Tetragonal Mn2CoNi from first principles

The starting structure is that of NiPt (P4/mmm), with half of the Ni replaced by Co and Pt replaced by Mn in one ordered arrangement.

Method
The geometry is from PBEsol (Quantum ESPRESSO, 45 Ry cutoff) under symmetry constraints. Values from the machine-learned potential MACE-MPA-0 follow a separate relaxation.

Computing times, on virtual CPUs of a shared server
Method | k-points | One run
PBEsol (Quantum ESPRESSO) | 14×14×7 | 82 s on 8 CPUs
MACE-MPA-0 | n/a | 2.6 s on 1 CPU
One run is the wall time to compute the 4-atom cell from scratch, at fixed geometry with those k-points, plus any analysis of its bands, orbitals and charges, which differs between methods.

The density of states is a broadened average over interpolated bands, and can be 20% or more from the value at the Fermi level itself. The formation energy's elemental references include antiferromagnetic fcc Mn. The Fermi velocity is from interpolated bands, which at times puts it 10 to 20% too low. Bulk Mn2CoNi was computed with parallel spins. At its relaxed geometry under PBEsol, one antiparallel start ends within 15 meV per magnetic atom, so the true order is left open.

Structure
The crystal is tetragonal (P4/mmm). Its primitive cell in extended XYZ format, in Å:
4
Lattice="2.8531 0 0 0 2.8531 0 0 0 5.6562" pbc="T T T"
Mn 0 0 4.218
Mn 0 0 1.438
Co 1.427 1.427 2.828
Ni 1.427 1.427 0

Properties
Property | PBEsol | MACE-MPA-0
Formation energy (eV/atom) | 0.040 | −0.054
Spin moment per atom (μB) | 2.18 | n/a
Volume per atom (Å³) | 11.51 | 12.27
Bulk modulus (GPa) | n/a | 161
Density of states at E_F (states/eV per atom) | 0.83 | n/a
Highest phonon at Γ (cm⁻¹) | 300 | 264
Mean Fermi velocity (10⁵ m/s) | 2.6 | n/a

It has no band gap in PBEsol, and the states at the Fermi level are mainly Mn d, Ni d and Co d. In GPAW, PBEsol gives a density of states at E_F of 0.91 states/eV per atom.

Stability
At 0 K, PBEsol finds no imaginary vibration at the zone centre. In PBEsol it is unstable against its elements.